Relaxed structures: Y6Se2S3

One point defect at a time was put into Y6Se2S3: Y vacancy (next to 3 S and 3 Se); Se-on-Y antisite (next to 3 S and 3 Se). The perfect cell has 33 atoms. Its lattice was held, and the atoms relaxed.

Y6Se2S3 (P-1), relaxed in r2SCAN:
{"group": "P-1", "cell": {"a": 3.921, "b": 3.921, "c": 19.629, "alpha": 84.28, "beta": 90.0, "gamma": 60.0}, "sites": [["S", "1a", 0, 0, 0], ["S", "2i", 0.2787, 0.4423, 0.8367], ["Se", "2i", 0.4448, 0.1108, 0.3336], ["Y", "2i", 0.0817, 0.8371, 0.2441], ["Y", "2i", 0.1903, 0.6188, 0.572], ["Y", "2i", 0.3604, 0.2791, 0.0814]]}

Y6Se2S3 (P-1), relaxed in PBEsol (doubtful: it relaxed to a cell whose proportions differ from the given one's by over 8%):
{"group": "P-1", "cell": {"a": 3.869, "b": 3.87, "c": 19.367, "alpha": 84.27, "beta": 84.27, "gamma": 60.0}, "sites": [["S", "1a", 0, 0, 0], ["S", "2i", 0.2785, 0.2789, 0.1637], ["Se", "2i", 0.4453, 0.4449, 0.6648], ["Y", "2i", 0.082, 0.0816, 0.7548], ["Y", "2i", 0.1904, 0.1911, 0.4274], ["Y", "2i", 0.3604, 0.3604, 0.9188]]}

Y6Se2S3 (P-1), relaxed in r2SCAN+D3(BJ):
{"group": "P-1", "cell": {"a": 3.899, "b": 3.899, "c": 19.548, "alpha": 84.28, "beta": 90.0, "gamma": 60.0}, "sites": [["S", "1a", 0, 0, 0], ["S", "2i", 0.2787, 0.4423, 0.8366], ["Se", "2i", 0.4449, 0.1106, 0.3339], ["Y", "2i", 0.0818, 0.837, 0.2443], ["Y", "2i", 0.1902, 0.6189, 0.5719], ["Y", "2i", 0.3605, 0.2791, 0.0814]]}

A neutral Y vacancy (next to 3 S and 3 Se) in Y6Se2S3 (P-1), 33-atom cell, relaxed in r2SCAN:
32
Lattice="-5.881 3.3954 -0.0005 -5.8809 -3.3953 -0.0002 1.9615 1.1311 19.4986" pbc="T T T"
S -3.921 0 0.024
S 0 0 0.024
Y -5.926 -1.105 1.593
Y -7.841 2.212 1.593
Y -3.876 2.289 1.594
S -3.955 -2.244 3.184
S -1.961 1.093 3.184
S -5.848 1.151 3.184
Y -3.921 0 4.821
Y 0 -0.001 4.822
Se -5.903 -1.119 6.483
Se -7.841 2.238 6.482
Se -3.898 2.276 6.482
Y -3.923 -2.262 8.298
Y -5.879 1.133 8.295
Y -1.96 1.129 8.298
Y -7.837 0.002 11.155
Y -3.922 0.002 11.171
Y -5.879 3.392 11.171
Se -5.882 -1.133 12.983
Se -7.842 2.261 12.983
Se -3.915 2.265 12.983
Y -3.92 -2.264 14.722
Y -5.879 1.132 14.712
Y -1.959 1.13 14.722
S -7.844 -0.003 16.312
S -3.916 -0.003 16.312
S 0.001 0.004 16.313
Y -5.88 -1.111 17.93
Y -7.822 2.253 17.93
Y -3.938 2.252 17.931
S -5.88 1.131 19.495

A neutral Y vacancy (next to 3 S and 3 Se) in Y6Se2S3 (P-1), 33-atom cell, relaxed in PBEsol (doubtful: it relaxed to a cell whose proportions differ from the given one's by over 8%):
32
Lattice="-5.8049 3.3514 0.0003 -5.8043 -3.3505 0.0001 1.9342 1.1172 19.2382" pbc="T T T"
S -7.74 0.001 0.002
S -3.87 0 0.03
S 0 0 0.03
Y -5.837 -1.097 1.588
Y -7.739 2.197 1.588
Y -3.838 2.253 1.588
S -3.882 -2.227 3.165
S -5.794 1.124 3.165
S -1.935 1.104 3.165
Y -3.871 0.001 4.759
Y -5.805 3.35 4.759
Se -5.861 -1.085 6.395
Se -7.741 2.17 6.396
Se -3.815 2.266 6.396
Y -3.893 -2.221 8.172
Y -5.783 1.13 8.17
Y -1.936 1.091 8.172
Y -7.737 0.002 11.008
Y -3.871 0.002 11.027
Y -5.804 3.35 11.027
Se -5.808 -1.115 12.787
Se -7.741 2.232 12.787
Se -3.865 2.238 12.787
Y -3.871 -2.233 14.52
Y -5.803 1.119 14.513
Y -1.935 1.116 14.52
S -7.741 0 16.092
S -3.868 0 16.093
S 0 0.002 16.093
Y -5.805 -1.105 17.689
Y -7.731 2.23 17.689
Y -3.88 2.229 17.689

A neutral Y vacancy (next to 3 S and 3 Se) in Y6Se2S3 (P-1), 33-atom cell, relaxed in r2SCAN+D3(BJ):
32
Lattice="-5.8486 3.3767 -0.0005 -5.8485 -3.3765 -0.0002 1.9507 1.1248 19.4182" pbc="T T T"
S -7.798 0 -0.001
S -3.899 0 0.026
S 0 0 0.026
Y -5.89 -1.102 1.592
Y -7.798 2.204 1.591
Y -3.858 2.275 1.593
S -3.924 -2.237 3.18
S -5.825 1.139 3.18
S -1.95 1.097 3.18
Y -3.9 0 4.803
Y 0 -0.001 4.804
Se -5.884 -1.106 6.451
Se -7.798 2.21 6.451
Se -3.864 2.271 6.451
Y -3.908 -2.246 8.263
Y -5.839 1.131 8.261
Y -1.949 1.115 8.263
Y -7.794 0.002 11.102
Y -3.9 0.002 11.119
Y -5.847 3.373 11.119
Se -5.85 -1.126 12.924
Se -7.798 2.249 12.924
Se -3.894 2.253 12.925
Y -3.899 -2.251 14.66
Y -5.846 1.126 14.651
Y -1.948 1.124 14.66
S -7.8 -0.002 16.244
S -3.895 -0.002 16.245
S 0.001 0.003 16.245
Y -5.847 -1.108 17.856
Y -7.781 2.242 17.856
Y -3.913 2.242 17.856

A neutral Se-on-Y antisite (next to 3 S and 3 Se) in Y6Se2S3 (P-1), 33-atom cell, relaxed in r2SCAN:
33
Lattice="-5.881 3.3954 -0.0005 -5.8809 -3.3953 -0.0002 1.9615 1.1311 19.4986" pbc="T T T"
S -3.921 0 0.038
S 0 0 0.038
Y -9.622 -1.027 1.633
Y -6.059 -1.028 1.632
Y -7.841 2.059 1.631
S -4.379 -1.999 3.219
S -1.96 0.603 3.22
S -5.422 1.396 3.219
Se -7.841 0.001 3.453
Y -3.92 -0.001 4.953
Y -5.88 3.395 4.953
Se -5.894 -1.123 6.623
Se -7.84 2.247 6.622
Se -3.906 2.271 6.623
Y -9.787 1.124 8.424
Y -5.894 1.124 8.43
Y -1.959 1.147 8.424
Y -7.835 0.002 11.212
Y -3.926 0.002 11.243
Y -5.881 3.388 11.243
Se -5.884 -1.132 13.026
Se -7.842 2.259 13.026
Se -3.916 2.265 13.025
Y -3.921 -2.265 14.755
Y -5.88 1.131 14.751
Y -1.96 1.131 14.755
S -7.839 0 16.299
S -3.921 0 16.301
S -5.88 3.393 16.301
Y -5.882 -1.139 17.856
Y -1.967 -1.13 17.856
Y -3.91 2.269 17.856
S -5.879 1.132 19.325

A neutral Se-on-Y antisite (next to 3 S and 3 Se) in Y6Se2S3 (P-1), 33-atom cell, relaxed in PBEsol (doubtful: it relaxed to a cell whose proportions differ from the given one's by over 8%):
33
Lattice="-5.8049 3.3514 0.0003 -5.8043 -3.3505 0.0001 1.9342 1.1172 19.2382" pbc="T T T"
S -3.87 0 0.047
S 0 0 0.047
Y -9.51 -1.021 1.618
Y -5.968 -1.022 1.616
Y -7.74 2.046 1.616
S -4.275 -1.999 3.18
S -1.934 0.649 3.18
S -5.399 1.352 3.18
Se -7.739 0.001 3.475
Y -3.869 0.001 4.884
Y 0.001 0.001 4.884
Se -5.852 -1.088 6.527
Se -7.738 2.179 6.527
Se -3.821 2.262 6.527
Y -3.877 -2.229 8.3
Y -5.796 1.122 8.302
Y -1.934 1.109 8.3
Y -7.738 0.002 11.06
Y -3.874 0.002 11.089
Y -5.806 3.348 11.089
Se -5.81 -1.114 12.829
Se -7.741 2.229 12.829
Se -3.867 2.237 12.829
Y -5.805 1.118 14.549
Y -3.872 -2.233 14.552
Y -1.936 1.116 14.552
S -7.739 0.002 16.084
S -3.873 0.001 16.085
S -5.806 3.35 16.085
Y -5.806 -1.124 17.629
Y -1.942 -1.114 17.629
Y -3.863 2.239 17.629
S -5.805 1.118 19.089

A neutral Se-on-Y antisite (next to 3 S and 3 Se) in Y6Se2S3 (P-1), 33-atom cell, relaxed in r2SCAN+D3(BJ):
33
Lattice="-5.8486 3.3767 -0.0005 -5.8485 -3.3765 -0.0002 1.9507 1.1248 19.4182" pbc="T T T"
S -3.899 0 0.044
S 0 0 0.044
Y -9.568 -1.021 1.632
Y -6.027 -1.022 1.63
Y -7.798 2.046 1.63
S -4.344 -1.994 3.203
S -1.949 0.612 3.203
S -5.403 1.383 3.203
Se -7.797 0.001 3.47
Y -3.898 0 4.931
Y 0.001 0 4.931
Se -5.873 -1.11 6.588
Se -7.796 2.221 6.587
Se -3.873 2.266 6.588
Y -9.739 1.122 8.387
Y -5.855 1.121 8.392
Y -1.948 1.134 8.387
Y -7.793 0.002 11.158
Y -3.905 0.002 11.188
Y -5.849 3.369 11.188
Se -5.852 -1.126 12.967
Se -7.799 2.247 12.967
Se -3.894 2.253 12.966
Y -3.899 -2.252 14.694
Y -5.848 1.125 14.69
Y -1.95 1.124 14.694
S -7.795 0.001 16.234
S -3.901 0 16.236
S -5.848 3.374 16.236
Y -5.85 -1.135 17.787
Y -1.957 -1.123 17.787
Y -3.888 2.257 17.786
S -5.847 1.126 19.252
